Relaxed structures: Bi3Te2S

In Bi3Te2S, one S atom in 6 was replaced by B or Br. All runs used one cell of 36 atoms, in which the atoms and the lattice relaxed.

Bi3Te2S (P-3m1), relaxed in r2SCAN+rVV10 (our DFT code):
{"group": "P-3m1", "cell": {"a": 4.327, "c": 23.751}, "sites": [["Bi", "2c", 0, 0, 0.1029], ["Bi", "2d", "1/3", "2/3", 0.4642], ["Bi", "2d", "1/3", "2/3", 0.7229], ["S", "2d", "1/3", "2/3", 0.9486], ["Te", "2c", 0, 0, 0.3518], ["Te", "2d", "1/3", "2/3", 0.1907]]}

B substituting for S in Bi3Te2S (P-3m1), 1 in 6, relaxed in r2SCAN+rVV10 (our DFT code):
{"group": "P31m", "cell": {"a": 7.461, "c": 23.642}, "sites": [["B", "1a", 0, 0, 0.9334], ["Bi", "1a", 0, 0, 0.4656], ["Bi", "1a", 0, 0, 0.7287], ["Bi", "2b", "1/3", "2/3", 0.4661], ["Bi", "2b", "1/3", "2/3", 0.7244], ["Bi", "3c", 0, 0.3329, 0.5387], ["Bi", "3c", 0, 0.3377, 0.2759], ["Bi", "3c", 0, 0.6722, 0.0989], ["Bi", "3c", 0, 0.6796, 0.9044], ["S", "2b", "1/3", "2/3", 0.9553], ["S", "3c", 0, 0.3148, 0.046], ["Te", "1a", 0, 0, 0.1848], ["Te", "2b", "1/3", "2/3", 0.1896], ["Te", "3c", 0, 0.3274, 0.8091], ["Te", "3c", 0, 0.6642, 0.6479], ["Te", "3c", 0, 0.6665, 0.3514]]}

B substituting for S in Bi3Te2S (P-3m1), 1 in 6, relaxed in rVV10 (our DFT code):
{"group": "P31m", "cell": {"a": 7.609, "c": 23.72}, "sites": [["B", "1a", 0, 0, 0.9339], ["Bi", "1a", 0, 0, 0.4641], ["Bi", "1a", 0, 0, 0.7286], ["Bi", "2b", "1/3", "2/3", 0.4647], ["Bi", "2b", "1/3", "2/3", 0.7238], ["Bi", "3c", 0, 0.333, 0.5387], ["Bi", "3c", 0, 0.3369, 0.2766], ["Bi", "3c", 0, 0.6707, 0.0977], ["Bi", "3c", 0, 0.6808, 0.9062], ["S", "2b", "1/3", "2/3", 0.9572], ["S", "3c", 0, 0.3164, 0.0443], ["Te", "1a", 0, 0, 0.1851], ["Te", "2b", "1/3", "2/3", 0.1894], ["Te", "3c", 0, 0.3281, 0.8096], ["Te", "3c", 0, 0.6647, 0.6463], ["Te", "3c", 0, 0.6667, 0.3533]]}

B substituting for S in Bi3Te2S (P-3m1), 1 in 6, relaxed in LDA (SIESTA):
{"group": "P31m", "cell": {"a": 7.427, "c": 22.763}, "sites": [["B", "1a", 0, 0, 0.9408], ["Bi", "1a", 0, 0, 0.4619], ["Bi", "1a", 0, 0, 0.7287], ["Bi", "2b", "1/3", "2/3", 0.4629], ["Bi", "2b", "1/3", "2/3", 0.7249], ["Bi", "3c", 0, 0.3325, 0.54], ["Bi", "3c", 0, 0.334, 0.276], ["Bi", "3c", 0, 0.6652, 0.0954], ["Bi", "3c", 0, 0.6824, 0.9084], ["S", "2b", "1/3", "2/3", 0.9616], ["S", "3c", 0, 0.3162, 0.0387], ["Te", "1a", 0, 0, 0.1836], ["Te", "2b", "1/3", "2/3", 0.1875], ["Te", "3c", 0, 0.331, 0.8119], ["Te", "3c", 0, 0.6657, 0.6444], ["Te", "3c", 0, 0.6662, 0.3557]]}

Br substituting for S in Bi3Te2S (P-3m1), 1 in 6, relaxed in r2SCAN+rVV10 (our DFT code):
{"group": "P31m", "cell": {"a": 7.571, "c": 23.656}, "sites": [["Bi", "1a", 0, 0, 0.4642], ["Bi", "1a", 0, 0, 0.7129], ["Bi", "2b", "1/3", "2/3", 0.4641], ["Bi", "2b", "1/3", "2/3", 0.7218], ["Bi", "3c", 0, 0.3325, 0.2788], ["Bi", "3c", 0, 0.3332, 0.535], ["Bi", "3c", 0, 0.6367, 0.8925], ["Bi", "3c", 0, 0.6657, 0.1057], ["Br", "1a", 0, 0, 0.9518], ["S", "2b", "1/3", "2/3", 0.9466], ["S", "3c", 0, 0.3371, 0.0554], ["Te", "1a", 0, 0, 0.1937], ["Te", "2b", "1/3", "2/3", 0.1929], ["Te", "3c", 0, 0.3263, 0.8088], ["Te", "3c", 0, 0.66, 0.6465], ["Te", "3c", 0, 0.6668, 0.3528]]}

Br substituting for S in Bi3Te2S (P-3m1), 1 in 6, relaxed in rVV10 (our DFT code):
{"group": "P31m", "cell": {"a": 7.725, "c": 23.598}, "sites": [["Bi", "1a", 0, 0, 0.4634], ["Bi", "1a", 0, 0, 0.7133], ["Bi", "2b", "1/3", "2/3", 0.4632], ["Bi", "2b", "1/3", "2/3", 0.7215], ["Bi", "3c", 0, 0.3324, 0.2791], ["Bi", "3c", 0, 0.3334, 0.5358], ["Bi", "3c", 0, 0.637, 0.8953], ["Bi", "3c", 0, 0.6655, 0.1029], ["Br", "1a", 0, 0, 0.9543], ["S", "2b", "1/3", "2/3", 0.9502], ["S", "3c", 0, 0.3377, 0.052], ["Te", "1a", 0, 0, 0.1929], ["Te", "2b", "1/3", "2/3", 0.1919], ["Te", "3c", 0, 0.3265, 0.8098], ["Te", "3c", 0, 0.6611, 0.6447], ["Te", "3c", 0, 0.6669, 0.3547]]}

Br substituting for S in Bi3Te2S (P-3m1), 1 in 6, relaxed in LDA (SIESTA):
{"group": "P31m", "cell": {"a": 7.564, "c": 22.535}, "sites": [["Bi", "1a", 0, 0, 0.4621], ["Bi", "1a", 0, 0, 0.715], ["Bi", "2b", "1/3", "2/3", 0.4622], ["Bi", "2b", "1/3", "2/3", 0.7222], ["Bi", "3c", 0, 0.3331, 0.2787], ["Bi", "3c", 0, 0.3332, 0.5372], ["Bi", "3c", 0, 0.6402, 0.8976], ["Bi", "3c", 0, 0.6671, 0.1005], ["Br", "1a", 0, 0, 0.9578], ["S", "2b", "1/3", "2/3", 0.9558], ["S", "3c", 0, 0.3381, 0.0464], ["Te", "1a", 0, 0, 0.1912], ["Te", "2b", "1/3", "2/3", 0.1904], ["Te", "3c", 0, 0.3248, 0.8108], ["Te", "3c", 0, 0.661, 0.6425], ["Te", "3c", 0, 0.6671, 0.3571]]}
